Pd5Te2 (C2/m)

The starting structure is a calculated one from the Open Quantum Materials Database.

How was it computed?
Structure relaxed by r2SCAN in our DFT code. Also run on that structure: the hybrid HSE06 (our DFT code). Relaxed separately: PBEsol (our DFT code) and the machine-learned potential PET-OMat-S.

Computing times, on virtual CPUs of a shared Intel Xeon server
Method | k-points | One run
r2SCAN (our DFT code) | 6×6×6 | 2.2 min on 4 CPUs
r2SCAN (VASP) | 6×6×6 | not given
PBEsol (our DFT code) | 6×6×6 | 2.4 min on 2 CPUs
HSE06 (our DFT code) | 6×6×6 | 3 min on 16 CPUs
PET-OMat-S | n/a | under 1 s on 1 CPU
One run is the wall time to compute the 14-atom cell from scratch, at fixed geometry with those k-points, plus any analysis of its bands, orbitals and charges, which differs between methods.

HSE06 tends to make a metal's bands too wide and its moments too large, so a GGA is often nearer to measurement. The density of states is a broadened average over interpolated bands, and can be 20% or more from the value at the Fermi level itself.

Where are the atoms?
data_Pd5Te2
_symmetry_space_group_name_H-M 'C2/m'
_symmetry_Int_Tables_number 12
_cell_length_a 14.038
_cell_length_b 5.922
_cell_length_c 6.586
_cell_angle_alpha 90
_cell_angle_beta 116.45
_cell_angle_gamma 90
loop_
_atom_site_label
_atom_site_fract_x
_atom_site_fract_y
_atom_site_fract_z
Pd1 0 0.249 0
Pd2 0.1207 0 0.825
Pd3 0.4119 0 0.5775
Pd4 0.2284 0.2519 0.2587
Te1 0.1097 0 0.3974
Te2 0.3732 0 0.1384

What is known of its stability?
At 0 K, PBEsol finds almost no stiffness against one strain.

What does the calculation predict?
Property | r2SCAN | HSE06 | PBEsol | PET-OMat-S
Formation energy (eV/atom) | −0.280 | n/a | −0.296 | −0.289
Volume per atom (Å³) | 17.51 | n/a | 16.95 | 17.91
Density of states within 0.4 eV of E_F (states/eV per atom) | 0.52 | 0.40 | 0.54 | n/a
Highest phonon at Γ (cm⁻¹) | n/a | n/a | 191 | 180

It has no band gap in r2SCAN. It has none in HSE06 either.